Orthorhombic MnRhNiZn from first principles

MnRhNiZn was built from MnRhNiGa (Pmmm; itself made from Ni2MnGa by substitution) by replacing Ga by Zn.

Method
The geometry is from PBEsol (VASP, 500 eV cutoff) under symmetry constraints. Single-point runs followed with the hybrid HSE06 (our DFT code).

Computing times, on virtual CPUs of a shared AMD EPYC server
Method | k-points | One run
PBEsol (VASP) | 12×10×10 | not given
r2SCAN (our DFT code) | 12×10×10 | 97 s on 1 CPU
HSE06 (our DFT code) | 10×8×8 | 2.1 min on 6 CPUs
PBEsol+DMFT (w2dynamics) | 16×12×12 | not given
One run is the wall time to compute the 4-atom cell from scratch, at fixed geometry with those k-points, plus any analysis of its bands, orbitals and charges, which differs between methods. DMFT's k-points and times are for primitive cells, which can have fewer atoms, and one run covers its bands and all the iterations of its loop.

The formation energy's elemental references include antiferromagnetic fcc Mn. The anisotropy is the energy with the spins across an axis, as a mean over such directions, less that with them along it. Here that axis is the orthorhombic axis of 4.06 Å. It is the spin-orbit part alone, with no dipolar or shape energy, for a perfectly ordered crystal at 0 K, from the magnetic force theorem on a finer k-mesh than the one listed (in the first method, 21×16×16). In tests on 17 metals, PBEsol gave the measured sign for 16, but came within a factor of two for only 10. HSE06 tends to make a metal's bands too wide and its moments too large, so a GGA is often nearer to measurement. Bulk MnRhNiZn was computed with parallel spins. At its relaxed geometry under PBEsol, the lower of two antiparallel starts ends about 30 meV per magnetic atom higher, and no other order was tried.

Properties
Formation energy (eV/atom): PBEsol gives −0.192
Spin moment per atom (μB): PBEsol gives 1.04, HSE06 gives 1.23
Volume per atom (Å³): PBEsol gives 12.49
Magnetocrystalline anisotropy (positive for an easy axis), in meV/atom: PBEsol gives −0.029

It has no band gap in PBEsol, and the states at the Fermi level are mainly Mn d, Ni d and Rh d. It has none in HSE06 either. r2SCAN in our DFT code disagrees on the formation energy, giving −0.362 eV/atom. Dynamical mean-field theory (PBEsol+DMFT in w2dynamics; U = 6 eV and J = 0.76 eV on Mn d; U = 8.5 eV and J = 0.93 eV on Ni d; U = 4.5 eV and J = 0.67 eV on Rh d) describes the paramagnet at 600 K. Such results depend on U and J. The paramagnet is a bad metal, in which d electrons of Mn scatter too strongly to form quasiparticles, so it has no mass enhancement. It has unscreened d moments of up to 3.7 μB.

Stability
At 0 K, PBEsol finds no imaginary vibration at the zone centre.

Structure
{"space_group": "Pmmm (No. 47)", "abc_angstrom": [3.055, 4.033, 4.055], "angles": [90, 90, 90], "sites": [["Mn", "1a", 0, 0, 0], ["Ni", "1f", 0.5, 0.5, 0], ["Zn", "1g", 0, 0.5, 0.5], ["Rh", "1d", 0.5, 0, 0.5]]}